Relaxed structures: HfGeO4

In HfGeO4, one Hf atom in 4 was replaced by Mg or Te. All runs used one cell of 24 atoms, in which the atoms and the lattice relaxed.

HfGeO4 (I41/a), relaxed in r2SCAN+SOC:
{"group": "I4_1/a", "origin": 2, "cell": {"a": 4.853, "c": 10.514}, "sites": [["Ge", "4a", 0, 0.25, 0.125], ["Hf", "4b", 0, 0.25, 0.625], ["O", "16f", 0.1726, 0.0184, 0.7932]]}

Mg substituting for Hf in HfGeO4 (I41/a), 1 in 4, spin-polarized, relaxed in r2SCAN:
24
Lattice="-2.4217 2.4327 5.2814 2.4217 -2.4327 5.2814 4.8457 4.8678 0" pbc="T T T"
Hf 0.036 0.034 0.004
O 1.146 0.829 1.726
O 3.739 4.038 1.797
Hf 4.845 2.434 2.642
Ge 2.423 4.867 2.663
O 1.602 -1.316 3.486
O 3.243 1.317 3.486
O 1.598 3.574 3.553
O 3.249 6.16 3.553
O 0.845 1.248 4.429
O 4.004 3.545 4.411
Ge 4.845 0.025 5.292
Hf 2.387 2.4 5.285
Ge 4.845 4.843 5.292
O 1.259 -0.896 6.134
O 3.586 0.897 6.134
O 1.307 4.055 6.155
O 3.539 5.68 6.155
O 1.277 1.605 7.007
O 3.53 3.264 7.079
Mg 2.422 0.001 7.886
Ge 0.001 2.433 7.902
O 1.578 1.186 9.711
O 3.264 3.756 9.693

Mg substituting for Hf in HfGeO4 (I41/a), 1 in 4, spin-polarized, relaxed in PBEsol:
24
Lattice="-2.4248 2.4306 5.2543 2.4248 -2.4306 5.2543 4.8535 4.8651 0" pbc="T T T"
O 1.151 0.842 1.7
O 3.748 4.029 1.775
Hf 4.853 2.434 2.631
Ge 2.428 4.864 2.656
O 1.592 -1.315 3.48
O 3.26 1.317 3.48
O 1.592 3.576 3.553
O 3.264 6.152 3.553
O 0.867 1.246 4.385
O 4.008 3.539 4.38
Ge 4.85 0.017 5.259
Hf 2.393 2.403 5.254
Hf -2.391 2.46 5.254
Ge 4.855 4.85 5.259
O 1.255 -0.905 6.118
O 3.596 0.907 6.118
O 1.313 4.043 6.136
O 3.542 5.685 6.136
O 1.276 1.59 6.954
O 3.532 3.269 7.029
Mg 2.426 0.001 7.864
Ge 0.001 2.432 7.856
O 1.56 1.186 9.639
O 3.273 3.758 9.634

Mg substituting for Hf in HfGeO4 (I41/a), 1 in 4, spin-polarized, relaxed in HSE06:
24
Lattice="-2.3732 2.4624 5.3191 2.3732 -2.4624 5.3191 4.7394 4.9179 0" pbc="T T T"
Hf 0.096 0.07 0.031
Ge 2.45 2.56 0.086
O 1.144 0.832 1.686
O 3.593 4.044 1.861
Hf 4.741 2.457 2.703
Ge 2.368 4.92 2.761
O 1.623 -1.337 3.524
O 3.12 1.334 3.524
O 1.44 3.565 3.58
O 3.295 6.274 3.58
O 0.662 1.162 4.4
O 3.824 3.573 4.465
Hf 2.274 2.389 5.35
Ge 4.659 4.817 5.405
O 1.258 -0.915 6.149
O 3.485 0.912 6.149
O 1.331 4.103 6.223
O 3.405 5.736 6.223
O 1.226 1.627 7.005
O 3.516 3.333 7.18
Mg 2.371 -0.002 7.698
Ge -0.002 2.461 7.934
O 1.707 1.297 9.719
O 3.285 3.804 9.784

Te substituting for Hf in HfGeO4 (I41/a), 1 in 4, relaxed in r2SCAN:
24
Lattice="-2.4202 2.4444 5.3186 2.4202 -2.4444 5.3186 4.8769 4.9253 0" pbc="T T T"
O 1.161 0.792 1.745
O 3.756 4.086 1.81
Ge 2.429 0.009 2.734
Ge 2.448 4.916 2.675
O 1.59 -1.344 3.508
O 3.268 1.362 3.508
O 1.629 3.656 3.599
O 3.267 6.177 3.599
O 0.934 1.239 4.488
O 4.064 3.581 4.473
Hf 2.416 2.507 5.303
Ge 4.864 4.926 5.293
Hf 2.479 7.325 5.303
O 1.297 -0.857 6.187
O 3.561 0.876 6.187
O 1.324 4.096 6.184
O 3.571 5.736 6.184
O 1.277 1.671 7.064
O 3.559 3.302 7.129
Te 2.429 0.009 7.807
Hf 2.448 4.916 7.976
O 1.505 1.223 9.806
O 3.251 3.807 9.791
Ge 2.451 2.462 10.611

Te substituting for Hf in HfGeO4 (I41/a), 1 in 4, relaxed in PBEsol:
24
Lattice="-2.4339 2.4407 5.2917 2.4339 -2.4407 5.2917 4.8803 4.8941 0" pbc="T T T"
O 1.162 0.805 1.717
O 3.764 4.049 1.787
Hf 4.877 2.45 2.649
Ge 2.437 0.003 2.68
O 1.599 -1.337 3.503
O 3.275 1.343 3.503
O 1.619 3.625 3.583
O 3.268 6.157 3.583
O 0.9 1.267 4.437
O 4.047 3.562 4.424
Hf 2.443 2.468 5.29
Ge 0.029 4.887 5.283
Ge 4.858 4.894 5.283
Hf 2.443 7.314 5.29
O 1.274 -0.885 6.15
O 3.6 0.891 6.15
O 1.332 4.06 6.164
O 3.555 5.721 6.164
O 1.278 1.642 7.009
O 3.557 3.293 7.079
Te 2.437 0.003 7.899
Ge 4.877 2.45 7.928
O 1.54 1.18 9.729
O 3.273 3.779 9.716

Te substituting for Hf in HfGeO4 (I41/a), 1 in 4, relaxed in r2SCAN+SOC:
24
Lattice="-2.4191 2.4441 5.3171 2.4191 -2.4441 5.3171 4.8766 4.9266 0" pbc="T T T"
O 1.161 0.791 1.743
O 3.757 4.086 1.81
Ge 2.429 0.01 2.736
Ge 2.448 4.917 2.676
O 1.589 -1.346 3.506
O 3.268 1.365 3.506
O 1.628 3.658 3.601
O 3.268 6.176 3.601
O 0.938 1.237 4.487
O 4.064 3.58 4.472
Hf 2.415 2.508 5.302
Ge 4.862 4.928 5.29
Hf 2.48 7.325 5.302
O 1.297 -0.859 6.185
O 3.561 0.878 6.185
O 1.326 4.096 6.183
O 3.57 5.737 6.183
O 1.277 1.672 7.06
O 3.558 3.304 7.127
Te 2.429 0.01 7.799
Hf 2.448 4.917 7.973
O 1.5 1.226 9.804
O 3.251 3.81 9.789
Ge 2.452 2.462 10.607

Te substituting for Hf in HfGeO4 (I41/a), 1 in 4, relaxed in HSE06:
24
Lattice="-2.4143 2.4431 5.311 2.4143 -2.4431 5.311 4.8737 4.9314 0" pbc="T T T"
O 1.159 0.794 1.747
O 3.751 4.094 1.806
Ge 2.426 0.011 2.741
Ge 2.448 4.92 2.681
O 1.585 -1.342 3.504
O 3.266 1.365 3.504
O 1.629 3.661 3.596
O 3.268 6.179 3.596
O 0.944 1.23 4.484
O 4.067 3.586 4.469
Hf 2.407 2.516 5.29
Ge 4.863 4.934 5.279
Hf 2.49 7.324 5.29
O 1.304 -0.844 6.188
O 3.547 0.867 6.188
O 1.321 4.102 6.177
O 3.576 5.739 6.177
O 1.278 1.672 7.059
O 3.56 3.303 7.117
Te 2.426 0.011 7.753
Hf 2.448 4.92 7.962
O 1.492 1.236 9.795
O 3.243 3.811 9.78
Ge 2.447 2.463 10.59
